Relaxed structures: Ti2Co3Ge

Films of Ti2Co3Ge with (10-10) faces were cut to different thicknesses. Each has the bulk's composition, and bare surfaces. Indices refer to the conventional cell of the ordered crystal (P63/mmc). The in-plane lattice was held at the bulk's, and all atoms relaxed.

Ti2Co3Ge (P63/mmc), relaxed in r2SCAN:
{"group": "P6_3/mmc", "cell": {"a": 4.819, "c": 7.433}, "sites": [["Co", "6h", 0.1729, 0.3459, 0.75], ["Ge", "2a", 0, 0, 0], ["Ti", "4f", "1/3", "2/3", 0.0625]]}

The (10-10) surface of Ti2Co3Ge (P63/mmc), 4.2 Å film, relaxed in r2SCAN:
12
Lattice="4.8194 0 0 0 7.4324 0 0 0 15.8792" pbc="T T F"
Co 2.41 1.858 6.397
Ti 0 0.465 6.688
Ti 0 3.251 6.688
Co 1.119 5.574 7.435
Co 3.701 5.574 7.435
Ge 2.41 0 7.94
Ge 2.41 3.716 7.94
Co 1.119 1.858 8.445
Co 3.701 1.858 8.445
Ti 0 4.182 9.191
Ti 0 6.967 9.191
Co 2.41 5.574 9.482

The (10-10) surface of Ti2Co3Ge (P63/mmc), 4.2 Å film, relaxed in PBEsol:
12
Lattice="4.7984 0 0 0 7.4061 0 0 0 15.8792" pbc="T T F"
Co 2.399 1.852 6.413
Ti 0 0.455 6.7
Ti 0 3.248 6.7
Co 1.115 5.555 7.42
Co 3.684 5.555 7.42
Ge 2.399 0 7.94
Ge 2.399 3.703 7.94
Co 1.115 1.852 8.46
Co 3.684 1.852 8.46
Ti 0 4.158 9.18
Ti 0 6.951 9.18
Co 2.399 5.555 9.467

The (10-10) surface of Ti2Co3Ge (P63/mmc), 8.3 Å film, relaxed in r2SCAN:
24
Lattice="4.8194 0 0 0 7.4324 0 0 0 20.0347" pbc="T T F"
Co 2.41 1.858 6.424
Ti 0 0.46 6.709
Ti 0 3.256 6.709
Co 1.104 5.574 7.403
Co 3.716 5.574 7.403
Ge 2.41 0.001 7.862
Ge 2.41 3.715 7.862
Co 1.158 1.858 8.571
Co 3.662 1.858 8.571
Ti 0 4.178 9.344
Ti 0 6.971 9.344
Co 2.41 5.574 9.433
Co 0 1.858 10.602
Ti 2.41 0.462 10.691
Ti 2.41 3.255 10.691
Co 1.252 5.574 11.464
Co 3.567 5.574 11.464
Ge 0 3.717 12.173
Ge 0 7.431 12.173
Co 1.306 1.858 12.632
Co 3.514 1.858 12.632
Ti 2.41 4.176 13.326
Ti 2.41 6.972 13.326
Co 0 5.574 13.611

The (10-10) surface of Ti2Co3Ge (P63/mmc), 8.3 Å film, relaxed in PBEsol:
24
Lattice="4.7984 0 0 0 7.4061 0 0 0 20.0347" pbc="T T F"
Co 2.399 1.852 6.439
Ti 0 0.455 6.724
Ti 0 3.248 6.724
Co 1.102 5.555 7.402
Co 3.697 5.555 7.402
Ge 2.399 0.004 7.872
Ge 2.399 3.699 7.872
Co 1.151 1.852 8.588
Co 3.648 1.852 8.588
Ti 0 4.163 9.347
Ti 0 6.946 9.347
Co 2.399 5.555 9.429
Co 0 1.852 10.606
Ti 2.399 0.46 10.688
Ti 2.399 3.243 10.688
Co 1.248 5.555 11.447
Co 3.55 5.555 11.447
Ge 0 3.707 12.163
Ge 0 7.402 12.163
Co 1.297 1.852 12.633
Co 3.501 1.852 12.633
Ti 2.399 4.158 13.311
Ti 2.399 6.951 13.311
Co 0 5.555 13.596

The (10-10) surface of Ti2Co3Ge (P63/mmc), 12.5 Å film, relaxed in r2SCAN:
36
Lattice="4.8194 0 0 0 7.4324 0 0 0 24.1903" pbc="T T F"
Co 2.41 1.858 6.428
Ti 0 0.46 6.704
Ti 0 3.256 6.704
Co 1.107 5.574 7.372
Co 3.712 5.574 7.372
Ge 2.41 0.003 7.865
Ge 2.41 3.714 7.865
Co 1.159 1.858 8.584
Co 3.66 1.858 8.584
Ti 0 4.188 9.333
Ti 0 6.961 9.333
Co 2.41 5.574 9.41
Co 0 1.858 10.617
Ti 2.41 0.458 10.704
Ti 2.41 3.258 10.704
Co 1.255 5.574 11.419
Co 3.565 5.574 11.419
Ge 0 0 12.095
Ge 0 3.716 12.095
Co 1.255 1.858 12.771
Co 3.565 1.858 12.771
Ti 2.41 4.174 13.487
Ti 2.41 6.975 13.487
Co 0 5.574 13.573
Co 2.41 1.858 14.78
Ti 0 0.472 14.857
Ti 0 3.244 14.857
Co 1.159 5.574 15.607
Co 3.66 5.574 15.607
Ge 2.41 3.719 16.326
Ge 2.41 7.43 16.326
Co 1.107 1.858 16.818
Co 3.712 1.858 16.818
Ti 0 4.176 17.487
Ti 0 6.973 17.487
Co 2.41 5.574 17.762

The (10-10) surface of Ti2Co3Ge (P63/mmc), 12.5 Å film, relaxed in PBEsol:
36
Lattice="4.7984 0 0 0 7.4061 0 0 0 24.1903" pbc="T T F"
Co 2.399 1.852 6.45
Ti 0 0.455 6.728
Ti 0 3.248 6.728
Co 1.105 5.555 7.38
Co 3.694 5.555 7.38
Ge 2.399 0.005 7.883
Ge 2.399 3.698 7.883
Co 1.153 1.852 8.608
Co 3.646 1.852 8.608
Ti 0 4.174 9.343
Ti 0 6.935 9.343
Co 2.399 5.555 9.418
Co 0 1.852 10.625
Ti 2.399 0.454 10.708
Ti 2.399 3.249 10.708
Co 1.25 5.555 11.417
Co 3.548 5.555 11.417
Ge 0 0 12.095
Ge 0 3.703 12.095
Co 1.25 1.852 12.774
Co 3.548 1.852 12.774
Ti 2.399 4.158 13.482
Ti 2.399 6.952 13.482
Co 0 5.555 13.565
Ti 0 0.471 14.847
Co 2.399 1.852 14.773
Ti 0 3.232 14.847
Co 1.153 5.555 15.582
Co 3.646 5.555 15.582
Ge 2.399 3.708 16.308
Ge 2.399 7.401 16.308
Co 1.105 1.852 16.81
Co 3.694 1.852 16.81
Ti 0 4.158 17.462
Ti 0 6.951 17.462
Co 2.399 5.555 17.74
